Relaxed structures: Fe5NiO8

In Fe5NiO8, every Ni atom was replaced by Ti or Cu. Each began in the structure of Fe5NiO8, and the atoms and the lattice relaxed within its symmetry.

Fe5TiO8 (R-3m), spin-polarized, not the ground state, relaxed in PBE (VASP):
{"group": "R-3m", "cell": {"a": 6.006, "c": 14.883}, "sites": [["Fe", "6c", 0, 0, 0.1281], ["Fe", "9e", 0, 0.5, 0], ["O", "6c", 0, 0, 0.2583], ["O", "18h", 0.0231, 0.5116, 0.2463], ["Ti", "3b", 0, 0, 0.5]]}

Fe5CuO8 (R-3m), spin-polarized, not the ground state, relaxed in PBE (VASP):
{"group": "R-3m", "cell": {"a": 5.954, "c": 14.733}, "sites": [["Cu", "3b", 0, 0, 0.5], ["Fe", "6c", 0, 0, 0.1227], ["Fe", "9e", 0, 0.5, 0], ["O", "6c", 0, 0, 0.2537], ["O", "18h", 0.0144, 0.5072, 0.2536]]}

Fe5TiO8 (R-3m), held on the lattice of Fe5NiO8, spin-polarized, relaxed in PBE (VASP):
{"group": "R-3m", "cell": {"a": 5.758, "c": 14.414}, "sites": [["Fe", "6c", 0, 0, 0.1285], ["Fe", "9e", 0, 0.5, 0], ["O", "6c", 0, 0, 0.2586], ["O", "18h", 0.0187, 0.5093, 0.2489], ["Ti", "3b", 0, 0, 0.5]]}
